Relaxed structures: RuNiAl2

Films of RuNiAl2 with (110) faces were cut to different thicknesses. Each has the bulk's composition, and bare surfaces. The in-plane lattice was held at the bulk's, and all atoms relaxed.

The (110) surface of RuNiAl2 (P4/mmm), 4.2 Å film, relaxed in PBE (VASP):
8
Lattice="4.2455 0 0 0 5.7266 0 0 0 15.1226" pbc="T T F"
Al 2.123 1.434 6.499
Ru 0 2.863 6.504
Al 2.123 4.293 6.499
Ni 0 0 6.601
Ni 2.123 0 8.521
Al 0 1.434 8.623
Ru 2.123 2.863 8.619
Al 0 4.293 8.623

The (110) surface of RuNiAl2 (P4/mmm), 6.4 Å film, relaxed in PBE (VASP):
12
Lattice="4.2455 0 0 0 5.7266 0 0 0 17.2451" pbc="T T F"
Al 2.123 1.422 6.487
Ru 0 2.863 6.519
Al 2.123 4.305 6.487
Ni 0 0 6.65
Ni 2.123 0 8.623
Al 0 1.447 8.623
Ru 2.123 2.863 8.623
Al 0 4.279 8.623
Ni 0 0 10.595
Ru 0 2.863 10.726
Al 2.123 1.422 10.758
Al 2.123 4.305 10.758

The (110) surface of RuNiAl2 (P4/mmm), 8.5 Å film, relaxed in PBE (VASP):
16
Lattice="4.2455 0 0 0 5.7266 0 0 0 19.3677" pbc="T T F"
Al 2.123 1.412 6.505
Ru 0 2.863 6.495
Al 2.123 4.315 6.505
Ni 0 0 6.61
Al 0 1.44 8.588
Al 0 4.286 8.588
Ni 2.123 0 8.712
Ru 2.123 2.863 8.651
Ni 0 0 10.655
Ru 0 2.863 10.717
Al 2.123 1.44 10.78
Al 2.123 4.286 10.78
Ni 2.123 0 12.757
Al 0 1.412 12.863
Ru 2.123 2.863 12.873
Al 0 4.315 12.863
